Relaxed structures: CaMgF4

A uniaxial stress strained CaMgF4 along [100]. Positive strain is tensile. Indices refer to the conventional cell of the ordered crystal (Cmmm). On the tetragonal axes of the simpler crystal in which Mg and Ca aren't told apart, [100] is of the type <110>. The atoms and the rest of the lattice relaxed, so that the only stress is the imposed one.

CaMgF4 (Cmmm), relaxed in PBE (VASP):
{"group": "Cmmm", "cell": {"a": 6.978, "b": 7.127, "c": 3.326}, "sites": [["Ca", "2a", 0, 0, 0], ["F", "4h", 0.2165, 0, 0.5], ["F", "4i", 0, 0.3207, 0], ["Mg", "2c", 0, 0.5, 0.5]]}

CaMgF4 (Cmmm), +1.2% uniaxial strain along [100], relaxed in PBE (VASP):
{"group": "Cmmm", "cell": {"a": 7.062, "b": 7.129, "c": 3.306}, "sites": [["Ca", "2a", 0, 0, 0], ["F", "4h", 0.2171, 0, 0.5], ["F", "4i", 0, 0.3206, 0], ["Mg", "2c", 0, 0.5, 0.5]]}

CaMgF4 (Cmmm), +2.4% uniaxial strain along [100], relaxed in PBE (VASP):
{"group": "Cmmm", "cell": {"a": 7.13, "b": 7.145, "c": 3.287}, "sites": [["Ca", "2a", 0, 0, 0], ["F", "4g", 0.1795, 0.5, 0], ["F", "4j", 0, 0.2176, 0.5], ["Mg", "2c", 0, 0.5, 0.5]]}

CaMgF4 (Cmmm), +3.6% uniaxial strain along [100], relaxed in PBE (VASP):
{"group": "Cmmm", "cell": {"a": 7.131, "b": 7.229, "c": 3.27}, "sites": [["Ca", "2a", 0, 0, 0], ["F", "4g", 0.1796, 0.5, 0], ["F", "4j", 0, 0.2178, 0.5], ["Mg", "2c", 0, 0.5, 0.5]]}

CaMgF4 (Cmmm), +3.6% uniaxial strain along [100], other dimensions held, relaxed in PBE (VASP):
{"group": "Cmmm", "cell": {"a": 7.127, "b": 7.229, "c": 3.326}, "sites": [["Ca", "2a", 0, 0, 0], ["F", "4g", 0.179, 0.5, 0], ["F", "4j", 0, 0.2169, 0.5], ["Mg", "2c", 0, 0.5, 0.5]]}
